Relaxed structures: SrCaMgPSb

One point defect at a time was put into SrCaMgPSb: Mg vacancy; Sr vacancy. The perfect cell has 30 atoms. Its lattice was held, and the atoms relaxed.

A neutral Mg vacancy in SrCaMgPSb (Cmc21), 30-atom cell, relaxed in r2SCAN (VASP):
29
Lattice="4.427 0 7.7033 -6.6406 -8.4158 0 6.6406 -8.4158 0" pbc="T T T"
Sb -4.421 -9.627 0.649
Sb -0.023 -9.609 0.659
P -0.011 -14.148 0.833
Sb 4.442 -9.655 0.828
P -2.216 -5.681 0.881
P 2.225 -5.747 0.95
Mg -4.442 -6.802 1.557
Mg -0.015 -6.812 1.578
Mg 4.457 -6.838 1.624
Ca -2.269 -9.056 2.948
Ca 2.195 -8.944 2.902
Ca 6.718 -9.045 2.978
Sr 0.029 -13.069 3.75
Sr 4.41 -13.053 3.787
Sr 2.212 -4.463 3.857
Sb 2.214 -15.522 4.452
Sb -0.026 -7.187 4.513
Sb 4.45 -7.158 4.559
P 2.213 -11.089 4.772
P 6.533 -11.123 4.821
P 4.548 -2.731 4.781
Mg 0.023 -10.03 5.43
Mg 4.401 -10.008 5.433
Ca -2.35 -8.031 6.683
Ca 6.779 -8.008 6.711
Ca 2.204 -7.827 6.737
Sr 2.208 -12.181 7.628
Sr 6.649 -12.105 7.629
Sr 4.415 -3.717 7.602

A neutral Mg vacancy in SrCaMgPSb (Cmc21), 30-atom cell, relaxed in PBEsol (VASP):
29
Lattice="4.4015 0 7.6043 -6.6023 -8.3174 0 6.6023 -8.3174 0" pbc="T T T"
Sb -4.393 -9.559 0.665
Sb -0.029 -9.545 0.681
P -0.013 -13.994 0.796
Sb 4.418 -9.602 0.848
P 2.214 -5.693 0.924
P -2.204 -5.614 0.865
Mg -4.417 -6.734 1.538
Mg 4.434 -6.776 1.605
Mg -0.016 -6.748 1.56
Ca -2.257 -8.909 2.912
Ca 6.679 -8.9 2.939
Ca 2.183 -8.808 2.87
Sr 0.016 -12.878 3.666
Sr 4.399 -12.865 3.72
Sr 2.199 -4.38 3.778
Sb 2.197 -15.297 4.43
Sb -0.025 -7.057 4.492
Sb 4.427 -7.022 4.54
P 2.2 -10.965 4.683
P 4.492 -2.667 4.724
P 6.529 -10.958 4.767
Mg 0.025 -9.898 5.355
Mg 4.374 -9.873 5.355
Ca -2.346 -7.988 6.597
Ca 6.746 -7.964 6.628
Ca 2.192 -7.759 6.66
Sr 2.191 -12.077 7.49
Sr 6.606 -11.994 7.52
Sr 4.399 -3.711 7.485

A neutral Sr vacancy in SrCaMgPSb (Cmc21), 30-atom cell, relaxed in r2SCAN (VASP) (doubtful: the result may have an error that comes from the set-up or the analysis):
29
Lattice="4.427 0 7.7033 -6.6406 -8.4158 0 6.6406 -8.4158 0" pbc="T T T"
Sr -2.244 -12.09 0.055
Sb -0.028 -9.57 0.645
Sb 4.421 -9.628 0.609
P 2.212 -5.716 0.615
Sb -4.391 -9.533 0.658
P -0.025 -14.123 0.949
P -2.186 -5.648 1.03
Mg 4.321 -6.779 1.543
Mg 2.214 -15.19 1.625
Mg 0.115 -6.724 1.617
Ca 6.599 -9.003 2.848
Ca 2.201 -9.103 2.866
Ca -2.154 -8.967 2.894
Sr -0.079 -13.18 3.937
Sr 4.498 -13.132 3.905
Sb 4.328 -7.248 4.432
Sb 2.221 -15.693 4.482
Sb 0.089 -7.205 4.505
P 2.201 -11.235 4.783
P 6.523 -11.008 4.847
P 4.549 -2.614 4.842
Mg 2.225 -1.808 5.304
Mg 0.095 -9.98 5.474
Mg 4.312 -10 5.461
Ca 6.63 -7.996 6.639
Ca -2.218 -7.895 6.728
Ca 2.238 -7.671 6.782
Sr 6.633 -12.128 7.659
Sr 4.463 -3.676 7.686

A neutral Sr vacancy in SrCaMgPSb (Cmc21), 30-atom cell, relaxed in PBEsol (VASP) (doubtful: the result may have an error that comes from the set-up or the analysis):
29
Lattice="4.4015 0 7.6043 -6.6023 -8.3174 0 6.6023 -8.3174 0" pbc="T T T"
Sr -2.224 -11.956 0.045
Sb 4.39 -9.543 0.612
P 2.198 -5.632 0.565
Sb -4.368 -9.456 0.684
Sb -0.021 -9.487 0.661
P -0.028 -13.955 0.927
P -2.169 -5.578 1.011
Mg 4.287 -6.707 1.511
Mg 2.202 -15.016 1.604
Mg 0.125 -6.645 1.597
Ca 2.19 -8.986 2.839
Ca 6.55 -8.865 2.817
Ca -2.132 -8.825 2.868
Sr 4.467 -12.969 3.85
Sr -0.073 -13.016 3.879
Sb 4.288 -7.122 4.399
Sb 2.208 -15.48 4.457
Sb 0.103 -7.079 4.48
P 2.188 -11.123 4.709
P 6.482 -10.887 4.764
P 4.526 -2.589 4.759
Mg 2.212 -1.78 5.215
Mg 0.099 -9.858 5.406
Mg 4.282 -9.876 5.385
Ca 6.585 -7.925 6.552
Ca -2.199 -7.824 6.647
Ca 2.227 -7.616 6.716
Sr 6.596 -12.011 7.538
Sr 4.429 -3.645 7.567
